Trigonal LiTi2Cr6O13 from first principles

The starting structure is that of NaTi8O13 (R-3), with the Ti on one of its sites replaced by Cr, and Na replaced by Li.

Method
VASP relaxed the atoms and the lattice in PBE+U, with PBE PAW potentials (Li_sv, O, Ti_pv, Cr_pv), a 520 eV cutoff, Gaussian smearing of 0.05 eV, U = 3.7 eV on Cr d and 4×4×4 k-points along the computed cell's own vectors. r2SCAN was run once at that geometry, with no U, from the same starting spins. Its potential for Cr has the 3p shell in the core. The spins are collinear and spin–orbit coupling is left out, so no moment has an orbital part. An atom's moment is the part within a sphere round it, so the atoms' moments needn't add up to the cell's. In a test, such moments on V to Ni lay typically 0.2 to 0.4 μB from measured ordered moments. In a test, a search of spin orders like the one below ended with antiparallel spins for three in four known antiferromagnets, and with parallel ones for seven in eight ferromagnets.

Computing times, on virtual CPUs of a shared Intel Xeon server
Method | k-points | Work | Runs | Total CPU time
PBE+U (VASP) | 4×4×4 | 1 cell of 22 atoms, relaxed | 5 | 3.3 h
r2SCAN (VASP) | 4×4×4 | 1 cell of 22 atoms, fixed geometry | 1 | 46 min
A total includes any relaxation, mostly from another method's geometry, and further runs for band edges, spin states, other properties or references, whose cells and meshes can differ.

A machine-learned potential finds that the relaxed structure, once disturbed, distorts and gains about 36 meV per atom or more. In a metal, r2SCAN tends to overstate moments. The PBE+U formation energy is against the pure elements, each relaxed by the same method but with no U on Cr. It includes the fitted corrections of Wang et al. (2021) that the Materials Project uses: −0.687 eV for each O and −1.999 eV for each Cr. In a test on known compounds, such values lay typically 0.05 eV per atom from measured enthalpies, and over 0.18 in one case of ten. It doesn't show whether the crystal is stable against other compounds.

Structure
The crystal is trigonal, R-3 (No. 148, hexagonal axes), with a = 7.859 Å, c = 14.009 Å. These and the sites are of the conventional cell, and the computed one has 22 atoms.

Element | Site | Position | Spin moment in PBE+U (μB) | Spin moment in r2SCAN (μB)
Li | 3b | 0, 0, 1/2 | 0.00 | 0.00
O | 3a | 0, 0, 0 | −0.02 | 0.04
O | 18f | 0.1868, 0.4255, 0.0047 | −0.03 | −0.01
O | 18f | 0.1825, 0.2062, 0.1689 | −0.04 | −0.01
Ti | 6c | 0, 0, 0.2752 | 0.11 | 0.14
Cr | 18f | 0.2403, 0.0215, 0.0870 | 3.10 | 3.04

Results
Property | Method and value
Net spin moment of the 22-atom cell | PBE+U gives 19.00 μB, r2SCAN gives 19.00 μB
Formation energy | PBE+U gives −2.538 eV/atom
Volume | PBE+U gives 11.35 Å³ per atom

In PBE+U the state given has parallel spins, and no gap or one of under 0.1 eV. Its spins started with sizes of 0.6 μB on Ti and 4 μB on Cr. The crystal was first relaxed from a start with parallel spins, and two other patterns of signs were then tried at that geometry. The first state is the one given. The nearest other had antiparallel spins that don't cancel, with a net moment of 13.00 μB for this cell, and lay 7 meV per atom of Cr above it. So small a difference leaves the true order open. The relaxation kept the symmetry of the atoms and their starting spins. Any distortions of under 0.02 Å were then averaged out.